Computed properties of FeNi3Pt4 (I4/mmm)

This crystal was derived from CoPt (P4/mmm) by replacing 75% of the Co by Ni in an ordered pattern, then replacing Co by Fe.

PBEsol: plane-wave DFT (VASP), gave the structure
SevenNet-l3i5: machine-learned potential, relaxed for itself
r2SCAN: meta-GGA DFT (VASP), at the PBEsol geometry

Computing times, on virtual CPUs of a shared AMD EPYC server
Method | k-points | One run
PBEsol (VASP) | 10×10×10 | not given
r2SCAN (VASP) | 10×10×10 | not given
SevenNet-l3i5 | n/a | under 1 s on 1 CPU
PBEsol+DMFT (w2dynamics) | 10×10×10 | 22 min on 8 CPUs
One run is the wall time to compute the 8-atom cell from scratch, at fixed geometry with those k-points, plus any analysis of its bands, orbitals and charges, which differs between methods. DMFT's k-points and times are for primitive cells, which can have fewer atoms, and one run covers its bands and all the iterations of its loop.

The density of states is a broadened average over interpolated bands, and can be 20% or more from the value at the Fermi level itself. Bulk FeNi3Pt4 was computed with parallel spins. At its relaxed geometry under PBEsol, one antiparallel start ends within 15 meV per magnetic atom, so the true order is left open.

The crystal is tetragonal (I4/mmm). Its primitive cell in fractional coordinates:
a, b, c = 5.235, 5.235, 5.235 Å; α, β, γ = 118.23°, 93.1°, 118.23°
Ni 0 0 0
Ni 0 0.5 0.5
Ni 0.5 0 0.5
Fe 0.5 0.5 0
Pt 0.5 0 0
Pt 0.5 0.5 0.5
Pt 0 0 0.5
Pt 0 0.5 0

Property | PBEsol | SevenNet-l3i5 | r2SCAN
Formation energy (eV/atom) | −0.136 | −0.172 | n/a
Spin moment per atom (μB) | 0.83 | n/a | 0.94
Volume per atom (Å³) | 13.00 | 13.60 | n/a
Bulk modulus (GPa) | n/a | 248 | n/a
Density of states at E_F (states/eV per atom) | 1.13 | n/a | 0.77

It has no band gap in PBEsol, and the states at the Fermi level are mainly Ni d and Pt d. Dynamical mean-field theory (PBEsol+DMFT in w2dynamics; U = 6.6 eV and J = 0.82 eV on Fe d; U = 8.5 eV and J = 0.93 eV on Ni d) describes the paramagnet at 600 K. Such results depend on U and J. The paramagnet is a metal whose carriers scatter off the localised d electrons of Fe, so no mass enhancement is given. It has unscreened d moments of up to 2.8 μB.

At 0 K, SevenNet-l3i5 finds a vibration that is very soft or unstable.